Relaxed structures: Mo

Hydrostatic pressure was applied to Mo. The atoms and the lattice relaxed at each pressure.

Mo (Im-3m), at 3 GPa, relaxed in PBEsol (VASP):
{"group": "Im-3m", "cell": {"a": 3.121}, "sites": [["Mo", "2a", 0, 0, 0]]}

Mo (Im-3m), at 6 GPa, relaxed in PBEsol (VASP):
{"group": "Im-3m", "cell": {"a": 3.11}, "sites": [["Mo", "2a", 0, 0, 0]]}

Mo (Im-3m), at 6 GPa, relaxed in r2SCAN (GPAW):
{"group": "Im-3m", "cell": {"a": 3.132}, "sites": [["Mo", "2a", 0, 0, 0]]}

Mo (Im-3m), at 9 GPa, relaxed in PBEsol (VASP):
{"group": "Im-3m", "cell": {"a": 3.1}, "sites": [["Mo", "2a", 0, 0, 0]]}

Mo (Im-3m), at 9 GPa, relaxed in PBE (Quantum ESPRESSO):
{"group": "Im-3m", "cell": {"a": 3.128}, "sites": [["Mo", "2a", 0, 0, 0]]}

Mo (Im-3m), at 9 GPa, relaxed in r2SCAN (GPAW):
{"group": "Im-3m", "cell": {"a": 3.122}, "sites": [["Mo", "2a", 0, 0, 0]]}

Mo (Im-3m), at 12 GPa, relaxed in PBEsol (VASP):
{"group": "Im-3m", "cell": {"a": 3.091}, "sites": [["Mo", "2a", 0, 0, 0]]}

Mo (Im-3m), at 12 GPa, relaxed in PBE (Quantum ESPRESSO):
{"group": "Im-3m", "cell": {"a": 3.118}, "sites": [["Mo", "2a", 0, 0, 0]]}

Mo (Im-3m), at 12 GPa, relaxed in r2SCAN (GPAW):
{"group": "Im-3m", "cell": {"a": 3.112}, "sites": [["Mo", "2a", 0, 0, 0]]}
